Computed properties of Fe4Co3PdB4 (Amm2)

This crystal was modelled from Fe4Co3NiB4 (Amm2; itself made from Fe2B by substitution) by replacing Ni by Pd.

We optimised the atoms and lattice with plane-wave r2SCAN in VASP, keeping the symmetry. For comparison we relaxed it with PBEsol (VASP) and the machine-learned potential PET-OMat-S.

Computing times, on virtual CPUs of a shared Intel Xeon server
Method | k-points | One run
r2SCAN (VASP) | 5×9×9 | not given
PBEsol (VASP) | 5×9×9 | not given
rSCAN (VASP) | 5×9×9 | not given
PET-OMat-S | n/a | under 1 s on 1 CPU
PBEsol+DMFT (w2dynamics) | 10×10×6 | 16 min on 16 CPUs
One run is the wall time to compute the 12-atom cell from scratch, at fixed geometry with those k-points, plus any analysis of its bands, orbitals and charges, which differs between methods. DMFT's k-points and times are for primitive cells, which can have fewer atoms, and one run covers its bands and all the iterations of its loop.

r2SCAN tends to overstate a metal's moments. Optical values are for the mean permittivity over polarisations, from direct transitions, broadened by 0.1 eV or more, and lack excitons, local fields and phonons. They have a k-mesh of their own (8×12×12), which can leave them a few per cent off. Free electrons have Gaussian fillings of 0.2 eV here, and an assumed damping of 0.1 eV. In tests on known metals, the reflectance of orange or red light was typically 5 points off, but up to 30 in coloured ones such as copper and gold. The spins were started parallel, and another order may lie lower.

The crystal is orthorhombic (Amm2). Its primitive cell in extended XYZ format, in Å:
12
Lattice="7.1766 0 0 0 2.1384 3.6659 0 -2.1384 3.6659" pbc="T T T"
B 5.382 1.192 3.652
B 5.382 -1.192 3.652
B 1.795 -1.192 3.652
B 1.795 1.192 3.652
Fe 2.412 0 5.473
Fe 3.588 0 0.619
Fe 4.765 0 5.473
Fe 3.588 0 3.072
Co 5.902 0 1.873
Co 1.275 0 1.873
Co 0 0 6.707
Pd 0 0 4.294

Property | Method and value
Formation energy (eV/atom) | r2SCAN gives −0.161, PBEsol gives −0.266, PET-OMat-S gives −0.209
Spin moment per atom (μB) | r2SCAN gives 1.14, PBEsol gives 0.82
Volume per atom (Å³) | r2SCAN gives 9.38, PBEsol gives 8.94, PET-OMat-S gives 9.32
Reflectance at 589 nm (%) | r2SCAN gives 54.4, PBEsol gives 56.3
Refractive index at 589 nm | r2SCAN gives 3.42, PBEsol gives 3.27

It has no band gap in r2SCAN, and the states at the Fermi level are mainly Co d and Fe d. LDA in the program GPAW has no result, as it didn't converge within the allowed steps. Dynamical mean-field theory (PBEsol+DMFT in w2dynamics; U = 7.3 eV and J = 0.88 eV on Co d; U = 6.6 eV and J = 0.82 eV on Fe d; U = 5.1 eV and J = 0.7 eV on Pd d) describes the paramagnet at 600 K. Such results depend on U and J. The paramagnet is a metal whose quasiparticles are damped, so its mass enhancement is rough. It has a mass enhancement of 2.4 and unscreened d moments of up to 1.3 μB.

At 0 K, PET-OMat-S finds no imaginary vibration in a supercell of 48 atoms.